Relaxed structures: WRu3O8

One point defect at a time was put into WRu3O8: O vacancy (site 2 of 4); O vacancy (site 4 of 4); Ru vacancy (site 1 of 3). The perfect cell has 24 atoms. Its lattice was held, and the atoms relaxed.

WRu3O8 (Pmmm), relaxed in PBEsol (Quantum ESPRESSO):
{"group": "Pmmm", "cell": {"a": 3.038, "b": 6.427, "c": 6.495}, "sites": [["O", "2o", 0.5, 0.2019, 0], ["O", "2p", 0.5, 0.3044, 0.5], ["O", "2q", 0, 0, 0.3009], ["O", "2r", 0, 0.5, 0.1977], ["Ru", "1a", 0, 0, 0], ["Ru", "1d", 0.5, 0, 0.5], ["Ru", "1g", 0, 0.5, 0.5], ["W", "1f", 0.5, 0.5, 0]]}

A neutral O vacancy (site 2 of 4) in WRu3O8 (Pmmm), 24-atom cell, relaxed in r2SCAN (VASP) (doubtful: the cells may differ in a second way, such as a distortion that only some of them made, so their differences needn't come from the stated change):
23
Lattice="6.1384 0 0 0 -6.4433 0 -3.0692 0 -6.5067" pbc="T T T"
O -1.542 -5.14 -6.483
O 1.542 -5.14 -6.483
O -1.542 -1.303 -6.483
O 1.542 -1.303 -6.483
Ru 0 0 -6.447
O 0 -3.222 -5.364
O 3.069 -3.222 -5.123
O 0 0 -4.505
Ru 0 -3.222 -3.392
O 1.554 -4.49 -3.272
O 4.585 -4.49 -3.272
O 1.554 -1.953 -3.272
O 4.585 -1.953 -3.272
Ru 3.069 -3.222 -3.172
Ru 1.569 0 -3.196
Ru 4.569 0 -3.196
O 0 0 -1.956
O 3.069 0 -1.919
O 0 -3.222 -1.421
O 3.069 -3.222 -1.199
Ru 0 0 -0.093
W 1.4 -3.222 -0.018
W 4.738 -3.222 -0.018

A neutral O vacancy (site 2 of 4) in WRu3O8 (Pmmm), 24-atom cell, relaxed in PBEsol (Quantum ESPRESSO) (doubtful: the cells may differ in a second way, such as a distortion that only some of them made, so their differences needn't come from the stated change):
23
Lattice="6.0765 0 0 0 -6.4274 0 -3.0383 0 -6.4951" pbc="T T T"
O -1.522 -5.141 -6.467
O 1.522 -5.141 -6.467
O -1.522 -1.287 -6.467
O 1.522 -1.287 -6.467
Ru 0 0 -6.438
O 0 -3.214 -5.346
O 3.038 -3.214 -5.098
O 0 0 -4.502
Ru 0 -3.214 -3.385
O 1.537 -4.479 -3.269
O 4.539 -4.479 -3.269
O 1.537 -1.948 -3.269
O 4.539 -1.948 -3.269
Ru 3.038 -3.214 -3.163
Ru 1.562 0 -3.2
Ru 4.515 0 -3.2
O 0 0 -1.95
O 3.038 0 -1.921
O 0 -3.214 -1.435
O 3.038 -3.214 -1.202
Ru 0 0 -0.079
W 1.378 -3.214 -0.017
W 4.698 -3.214 -0.017

A neutral O vacancy (site 4 of 4) in WRu3O8 (Pmmm), 24-atom cell, relaxed in r2SCAN (VASP) (doubtful: the cells may differ in a second way, such as a distortion that only some of them made, so their differences needn't come from the stated change):
23
Lattice="6.1384 0 0 0 -6.4433 0 -3.0692 0 -6.5067" pbc="T T T"
O 3.069 -3.222 -5.321
O 0 -3.222 -5.204
O 0 0 -4.577
O 3.069 0 -4.589
Ru -1.537 0 -3.274
Ru 1.537 0 -3.274
O 1.553 -4.475 -3.154
O 4.585 -4.475 -3.154
Ru 0 -3.222 -3.234
O 1.553 -1.968 -3.154
O 4.585 -1.968 -3.154
Ru 3.069 -3.222 -2.945
O 0 0 -1.989
O 3.069 0 -1.986
O 0 -3.222 -1.246
O 1.537 -5.129 -0.061
O 4.602 -5.129 -0.061
W 1.637 -3.222 -0.097
W 4.501 -3.222 -0.097
O 1.537 -1.315 -0.061
O 4.602 -1.315 -0.061
Ru 0 0 -0.042
Ru 3.069 0 -0.035

A neutral O vacancy (site 4 of 4) in WRu3O8 (Pmmm), 24-atom cell, relaxed in PBEsol (Quantum ESPRESSO) (doubtful: the cells may differ in a second way, such as a distortion that only some of them made, so their differences needn't come from the stated change):
23
Lattice="6.0765 0 0 0 -6.4274 0 -3.0383 0 -6.4951" pbc="T T T"
Ru 0 0 -6.491
O 3.038 -3.214 -5.444
O 0 -3.214 -5.239
O 3.038 0 -4.601
O 0 0 -4.509
Ru 0 -3.214 -3.281
Ru 1.553 0 -3.246
Ru 4.524 0 -3.246
O 1.548 -4.459 -3.126
O 4.528 -4.459 -3.126
O 1.548 -1.968 -3.126
O 4.528 -1.968 -3.126
Ru 3.038 -3.214 -2.778
O 0 0 -1.998
O 3.038 0 -1.924
O 0 -3.214 -1.317
W 1.618 -3.214 -0.159
W 4.459 -3.214 -0.159
O 1.522 -5.136 -0.06
O 4.554 -5.136 -0.06
O 1.522 -1.291 -0.06
O 4.554 -1.291 -0.06
Ru 0 0 -0.035

A neutral Ru vacancy (site 1 of 3) in WRu3O8 (Pmmm), 24-atom cell, relaxed in r2SCAN (VASP):
{"group": "Cmmm", "cell": {"a": 6.138, "b": 13.013, "c": 6.443}, "sites": [["O", "4k", 0, 0, 0.3046], ["O", "4l", 0, 0.5, 0.3246], ["O", "8n", 0, 0.2617, 0.2053], ["O", "8p", 0.2099, 0.1097, 0], ["O", "8q", 0.2401, 0.1534, 0.5], ["Ru", "2a", 0, 0, 0], ["Ru", "4e", 0.25, 0.25, 0], ["Ru", "4h", 0.2479, 0.5, 0.5], ["W", "4j", 0, 0.2589, 0.5]]}

A neutral Ru vacancy (site 1 of 3) in WRu3O8 (Pmmm), 24-atom cell, relaxed in PBEsol (Quantum ESPRESSO):
{"group": "Cmmm", "cell": {"a": 6.077, "b": 12.99, "c": 6.427}, "sites": [["O", "4k", 0, 0, 0.3032], ["O", "4l", 0, 0.5, 0.3251], ["O", "8n", 0, 0.2615, 0.2039], ["O", "8p", 0.2103, 0.1098, 0], ["O", "8q", 0.2399, 0.1519, 0.5], ["Ru", "2a", 0, 0, 0], ["Ru", "4e", 0.25, 0.25, 0], ["Ru", "4h", 0.2488, 0.5, 0.5], ["W", "4j", 0, 0.2563, 0.5]]}
